Relaxed structures: TiMoS2Se2

In TiMoS2Se2, one Ti atom in 4 was replaced by Sb or Bi. All runs used one cell of 24 atoms, in which the atoms and the lattice relaxed.

Sb substituting for Ti in TiMoS2Se2 (P3m1), 1 in 4, relaxed in PBE+D3(BJ) (VASP):
{"group": "P3m1", "cell": {"a": 6.636, "c": 12.279}, "sites": [["Mo", "1b", "1/3", "2/3", 0.7466], ["Mo", "3d", 0.3333, 0.1667, 0.7464], ["S", "1a", 0, 0, 0.6246], ["S", "1b", "1/3", "2/3", 0.1217], ["S", "3d", 0.0008, 0.5004, 0.6252], ["S", "3d", 0.352, 0.176, 0.1176], ["Sb", "1a", 0, 0, 0.2488], ["Se", "1a", 0, 0, 0.883], ["Se", "1b", "1/3", "2/3", 0.3782], ["Se", "3d", 0.0002, 0.5001, 0.883], ["Se", "3d", 0.3684, 0.1842, 0.3876], ["Ti", "3d", 0.0015, 0.5008, 0.2393]]}

Bi substituting for Ti in TiMoS2Se2 (P3m1), 1 in 4, relaxed in PBE+D3(BJ) (VASP):
{"group": "P3m1", "cell": {"a": 6.661, "c": 12.361}, "sites": [["Bi", "1a", 0, 0, 0.2446], ["Mo", "1b", "1/3", "2/3", 0.7467], ["Mo", "3d", 0.3332, 0.1666, 0.7469], ["S", "1a", 0, 0, 0.6261], ["S", "1b", "1/3", "2/3", 0.1229], ["S", "3d", 0.0005, 0.5003, 0.6266], ["S", "3d", 0.3701, 0.185, 0.1151], ["Se", "1a", 0, 0, 0.8824], ["Se", "1b", "1/3", "2/3", 0.3782], ["Se", "3d", 0.0008, 0.5004, 0.882], ["Se", "3d", 0.3767, 0.1883, 0.3898], ["Ti", "3d", 0.0004, 0.5002, 0.2393]]}
